Relaxed structures: MnCo4Ga3

One point defect at a time was put into MnCo4Ga3: Ga-on-Mn antisite; Ga vacancy (8-fold site). The perfect cell has 32 atoms. Its lattice was held, and the atoms relaxed.

MnCo4Ga3 (Pmmm), spin-polarized, relaxed in PBEsol:
{"group": "Pmmm", "cell": {"a": 2.87, "b": 3.982, "c": 7.966}, "sites": [["Co", "1f", 0.5, 0.5, 0], ["Co", "1h", 0.5, 0.5, 0.5], ["Co", "2s", 0.5, 0, 0.2507], ["Ga", "1c", 0, 0, 0.5], ["Ga", "2r", 0, 0.5, 0.2436], ["Mn", "1a", 0, 0, 0]]}

A neutral Ga-on-Mn antisite in MnCo4Ga3 (Pmmm), 32-atom cell, spin-polarized, relaxed in r2SCAN (doubtful):
{"group": "Fmmm", "cell": {"a": 7.995, "b": 11.784, "c": 15.96}, "sites": [["Co", "16k", 0.25, 0.1257, 0.25], ["Co", "16m", 0, 0.1241, 0.1273], ["Co", "16m", 0, 0.1258, 0.3723], ["Co", "16o", 0.2487, 0.1235, 0], ["Ga", "4a", 0, 0, 0], ["Ga", "8c", 0, 0.25, 0.25], ["Ga", "8i", 0, 0, 0.2494], ["Ga", "16j", 0.25, 0.25, 0.1206], ["Ga", "16n", 0.246, 0, 0.3769], ["Mn", "4b", 0, 0, 0.5], ["Mn", "8h", 0, 0.249, 0.5]]}

A neutral Ga-on-Mn antisite in MnCo4Ga3 (Pmmm), 32-atom cell, spin-polarized, relaxed in PBEsol:
{"group": "Fmmm", "cell": {"a": 7.965, "b": 11.479, "c": 15.933}, "sites": [["Co", "16k", 0.25, 0.1257, 0.25], ["Co", "16m", 0, 0.124, 0.1259], ["Co", "16m", 0, 0.1258, 0.3745], ["Co", "16o", 0.2485, 0.1235, 0.5], ["Ga", "4a", 0, 0, 0], ["Ga", "8c", 0, 0.25, 0.25], ["Ga", "8i", 0, 0, 0.2497], ["Ga", "16j", 0.25, 0.25, 0.1211], ["Ga", "16n", 0.2458, 0, 0.3761], ["Mn", "4b", 0, 0, 0.5], ["Mn", "8h", 0, 0.2498, 0]]}

A neutral Ga vacancy (8-fold site) in MnCo4Ga3 (Pmmm), 32-atom cell, spin-polarized, relaxed in r2SCAN:
{"group": "Fmmm", "cell": {"a": 7.995, "b": 11.784, "c": 15.96}, "sites": [["Co", "16k", 0.25, 0.1252, 0.25], ["Co", "16m", 0, 0.1231, 0.3775], ["Co", "16m", 0, 0.1245, 0.1178], ["Co", "16o", 0.2326, 0.1182, 0], ["Ga", "4b", 0, 0, 0.5], ["Ga", "8h", 0, 0.2454, 0.5], ["Ga", "16j", 0.25, 0.25, 0.1291], ["Ga", "16n", 0.2465, 0, 0.1294], ["Mn", "8c", 0, 0.25, 0.25], ["Mn", "8i", 0, 0, 0.2482]]}

A neutral Ga vacancy (8-fold site) in MnCo4Ga3 (Pmmm), 32-atom cell, spin-polarized, relaxed in PBEsol:
{"group": "Fmmm", "cell": {"a": 7.965, "b": 11.479, "c": 15.933}, "sites": [["Co", "16k", 0.25, 0.1238, 0.25], ["Co", "16m", 0, 0.1239, 0.3739], ["Co", "16m", 0, 0.1258, 0.1258], ["Co", "16o", 0.249, 0.126, 0.5], ["Ga", "4b", 0, 0, 0.5], ["Ga", "8h", 0, 0.246, 0], ["Ga", "16j", 0.25, 0.25, 0.1281], ["Ga", "16n", 0.2438, 0, 0.1245], ["Mn", "8c", 0, 0.25, 0.25], ["Mn", "8i", 0, 0, 0.2494]]}
